Computed properties of Ba2MgZnGe2 (C2/m)

This crystal was derived from BaZnGe (P63/mmc) by replacing 50% of the Zn by Mg in an ordered pattern.

r2SCAN: meta-GGA DFT (our DFT code), gave the structure
HSE06: hybrid DFT (our DFT code), at the r2SCAN geometry
PBEsol: plane-wave DFT (our DFT code), relaxed for itself
SevenNet-0: machine-learned potential, relaxed for itself

Computing times, on virtual CPUs of a shared AMD EPYC server
Method | k-points | One run
r2SCAN (our DFT code) | 7×7×7 | 3.2 min on 2 CPUs
r2SCAN (VASP) | 7×7×7 | not given
PBEsol (our DFT code) | 7×7×7 | 86 s on 2 CPUs
r2SCAN+D3(BJ)-ATM (our DFT code) | 7×7×7 | 1.9 min on 2 CPUs
HSE06 (our DFT code) | 7×7×7 | 96 s on 16 CPUs
HSEsol (our DFT code) | 7×7×7 | 97 s on 16 CPUs
SevenNet-0 | n/a | under 1 s on 1 CPU
One run is the wall time to compute the 12-atom cell from scratch, at fixed geometry with those k-points, plus any analysis of its bands, orbitals and charges, which differs between methods.

HSE06 tends to make a metal's bands too wide and its moments too large, so a GGA is often nearer to measurement. The density of states is a broadened average over interpolated bands, and can be 20% or more from the value at the Fermi level itself.

data_Ba2MgZnGe2
_symmetry_space_group_name_H-M 'C2/m'
_symmetry_Int_Tables_number 12
_cell_length_a 20.917
_cell_length_b 4.574
_cell_length_c 7.945
_cell_angle_alpha 90
_cell_angle_beta 112.3
_cell_angle_gamma 90
loop_
_atom_site_label
_atom_site_fract_x
_atom_site_fract_y
_atom_site_fract_z
Mg1 0.3722 0 0.0419
Zn1 0.1235 0 0.4576
Ge1 0.6219 0 0.2941
Ge2 0.1279 0 0.7844
Ba1 0.2524 0 0.2659
Ba2 0 0 0
Ba3 0 0.5 0.5

Property | Method and value
Formation energy (eV/atom) | r2SCAN gives −0.559, PBEsol gives −0.479, SevenNet-0 gives −0.515
Volume per atom (Å³) | r2SCAN gives 29.30, PBEsol gives 28.20, SevenNet-0 gives 30.03
Bulk modulus (GPa) | SevenNet-0 gives 34
Density of states within 0.4 eV of E_F (states/eV per atom) | r2SCAN gives 0.22, HSE06 gives 0.15, PBEsol gives 0.34

It has no band gap in r2SCAN. It has none in HSE06 or HSEsol either.

At 0 K, SevenNet-0 finds a vibration that is very soft or unstable. Its r2SCAN energy of mixing from BaZnGe and BaMgGe in the P63/mmc structure is +15 meV/atom.